Relaxed structures: Y3Sb2Se

In Y3Sb2Se, every Y atom was replaced by Sc or La. Each began in the structure of Y3Sb2Se, and the atoms and the lattice relaxed within its symmetry.

Y3Sb2Se (P-3m1), relaxed in SCAN (VASP):
{"group": "P-3m1", "cell": {"a": 4.286, "c": 10.44}, "sites": [["Sb", "2d", "1/3", "2/3", 0.8268], ["Se", "1b", 0, 0, 0.5], ["Y", "1a", 0, 0, 0], ["Y", "2d", "1/3", "2/3", 0.3418]]}

Y3Sb2Se (P-3m1), relaxed in TM (VASP):
{"group": "P-3m1", "cell": {"a": 4.257, "c": 10.383}, "sites": [["Sb", "2d", "1/3", "2/3", 0.8268], ["Se", "1b", 0, 0, 0.5], ["Y", "1a", 0, 0, 0], ["Y", "2d", "1/3", "2/3", 0.3432]]}

Y3Sb2Se (P-3m1), relaxed in WC (SIESTA):
{"group": "P-3m1", "cell": {"a": 4.249, "c": 10.354}, "sites": [["Sb", "2d", "1/3", "2/3", 0.8268], ["Se", "1b", 0, 0, 0.5], ["Y", "1a", 0, 0, 0], ["Y", "2d", "1/3", "2/3", 0.3427]]}

Sc3Sb2Se (P-3m1), relaxed in PBEsol (our DFT code):
{"group": "P-3m1", "cell": {"a": 3.997, "c": 9.878}, "sites": [["Sb", "2d", "1/3", "2/3", 0.8262], ["Sc", "1a", 0, 0, 0], ["Sc", "2d", "1/3", "2/3", 0.3476], ["Se", "1b", 0, 0, 0.5]]}

Sc3Sb2Se (P-3m1), relaxed in SCAN (VASP):
{"group": "P-3m1", "cell": {"a": 4.038, "c": 10.008}, "sites": [["Sb", "2d", "1/3", "2/3", 0.8273], ["Sc", "1a", 0, 0, 0], ["Sc", "2d", "1/3", "2/3", 0.3436], ["Se", "1b", 0, 0, 0.5]]}

Sc3Sb2Se (P-3m1), relaxed in TM (VASP):
{"group": "P-3m1", "cell": {"a": 4.015, "c": 9.948}, "sites": [["Sb", "2d", "1/3", "2/3", 0.8269], ["Sc", "1a", 0, 0, 0], ["Sc", "2d", "1/3", "2/3", 0.3456], ["Se", "1b", 0, 0, 0.5]]}

Sc3Sb2Se (P-3m1), relaxed in WC (SIESTA):
{"group": "P-3m1", "cell": {"a": 4.02, "c": 9.915}, "sites": [["Sb", "2d", "1/3", "2/3", 0.8267], ["Sc", "1a", 0, 0, 0], ["Sc", "2d", "1/3", "2/3", 0.3457], ["Se", "1b", 0, 0, 0.5]]}

La3Sb2Se (P-3m1), relaxed in PBEsol (our DFT code):
{"group": "P-3m1", "cell": {"a": 4.477, "c": 10.871}, "sites": [["La", "1a", 0, 0, 0], ["La", "2d", "1/3", "2/3", 0.3442], ["Sb", "2d", "1/3", "2/3", 0.8258], ["Se", "1b", 0, 0, 0.5]]}

La3Sb2Se (P-3m1), relaxed in SCAN (VASP):
{"group": "P-3m1", "cell": {"a": 4.53, "c": 11.016}, "sites": [["La", "1a", 0, 0, 0], ["La", "2d", "1/3", "2/3", 0.3412], ["Sb", "2d", "1/3", "2/3", 0.8261], ["Se", "1b", 0, 0, 0.5]]}

La3Sb2Se (P-3m1), relaxed in TM (VASP):
{"group": "P-3m1", "cell": {"a": 4.501, "c": 10.928}, "sites": [["La", "1a", 0, 0, 0], ["La", "2d", "1/3", "2/3", 0.3427], ["Sb", "2d", "1/3", "2/3", 0.8262], ["Se", "1b", 0, 0, 0.5]]}

La3Sb2Se (P-3m1), relaxed in WC (SIESTA):
{"group": "P-3m1", "cell": {"a": 4.491, "c": 10.909}, "sites": [["La", "1a", 0, 0, 0], ["La", "2d", "1/3", "2/3", 0.3423], ["Sb", "2d", "1/3", "2/3", 0.8263], ["Se", "1b", 0, 0, 0.5]]}

Sc3Sb2Se (P-3m1), held on the lattice of Y3Sb2Se, relaxed in r2SCAN (our DFT code):
{"group": "P-3m1", "cell": {"a": 4.297, "c": 10.468}, "sites": [["Sb", "2d", "1/3", "2/3", 0.8275], ["Sc", "1a", 0, 0, 0], ["Sc", "2d", "1/3", "2/3", 0.3361], ["Se", "1b", 0, 0, 0.5]]}

Sc3Sb2Se (P-3m1), held on the lattice of Y3Sb2Se, relaxed in PBEsol (our DFT code):
{"group": "P-3m1", "cell": {"a": 4.236, "c": 10.329}, "sites": [["Sb", "2d", "1/3", "2/3", 0.8271], ["Sc", "1a", 0, 0, 0], ["Sc", "2d", "1/3", "2/3", 0.3411], ["Se", "1b", 0, 0, 0.5]]}

Sc3Sb2Se (P-3m1), held on the lattice of Y3Sb2Se, relaxed in SCAN (VASP):
{"group": "P-3m1", "cell": {"a": 4.286, "c": 10.439}, "sites": [["Sb", "2d", "1/3", "2/3", 0.8276], ["Sc", "1a", 0, 0, 0], ["Sc", "2d", "1/3", "2/3", 0.3365], ["Se", "1b", 0, 0, 0.5]]}

Sc3Sb2Se (P-3m1), held on the lattice of Y3Sb2Se, relaxed in TM (VASP):
{"group": "P-3m1", "cell": {"a": 4.257, "c": 10.382}, "sites": [["Sb", "2d", "1/3", "2/3", 0.8277], ["Sc", "1a", 0, 0, 0], ["Sc", "2d", "1/3", "2/3", 0.3389], ["Se", "1b", 0, 0, 0.5]]}

Sc3Sb2Se (P-3m1), held on the lattice of Y3Sb2Se, relaxed in WC (SIESTA):
{"group": "P-3m1", "cell": {"a": 4.249, "c": 10.354}, "sites": [["Sb", "2d", "1/3", "2/3", 0.8273], ["Sc", "1a", 0, 0, 0], ["Sc", "2d", "1/3", "2/3", 0.3392], ["Se", "1b", 0, 0, 0.5]]}
